Relaxed structures: BrI

The crystal structure of BrI was changed from Cmcm to wurtzite, Cmc21 or zinc blende. The composition was held, and the atoms and the lattice relaxed within each structure's symmetry.

BrI (Cmcm), started as Cmcm, relaxed in rev-vdW-DF2 (Quantum ESPRESSO) (doubtful):
{"group": "Cmcm", "cell": {"a": 7.042, "b": 4.772, "c": 8.764}, "sites": [["Br", "4a", 0, 0, 0], ["I", "4c", 0, 0.357, 0.25]]}

BrI (P63/mmc), unstable to distortion according to a learned potential, relaxed in rev-vdW-DF2 (Quantum ESPRESSO) (doubtful):
{"group": "P6_3/mmc", "cell": {"a": 5.205, "c": 8.126}, "sites": [["Br", "2c", "1/3", "2/3", 0.25], ["I", "2d", "1/3", "2/3", 0.75]]}

BrI (P63/mmc), unstable to distortion according to a learned potential, relaxed in r2SCAN+D3(BJ) (GPAW):
{"group": "P6_3/mmc", "cell": {"a": 5.193, "c": 8.315}, "sites": [["Br", "2c", "1/3", "2/3", 0.25], ["I", "2d", "1/3", "2/3", 0.75]]}

BrI (F-43m), unstable to distortion according to a learned potential, relaxed in rev-vdW-DF2 (Quantum ESPRESSO) (doubtful):
{"group": "F-43m", "cell": {"a": 7.346}, "sites": [["Br", "4d", 0.25, 0.25, 0.75], ["I", "4a", 0, 0, 0]]}

BrI (F-43m), unstable to distortion according to a learned potential, relaxed in r2SCAN+D3(BJ) (GPAW):
{"group": "F-43m", "cell": {"a": 7.348}, "sites": [["Br", "4d", 0.25, 0.25, 0.75], ["I", "4a", 0, 0, 0]]}
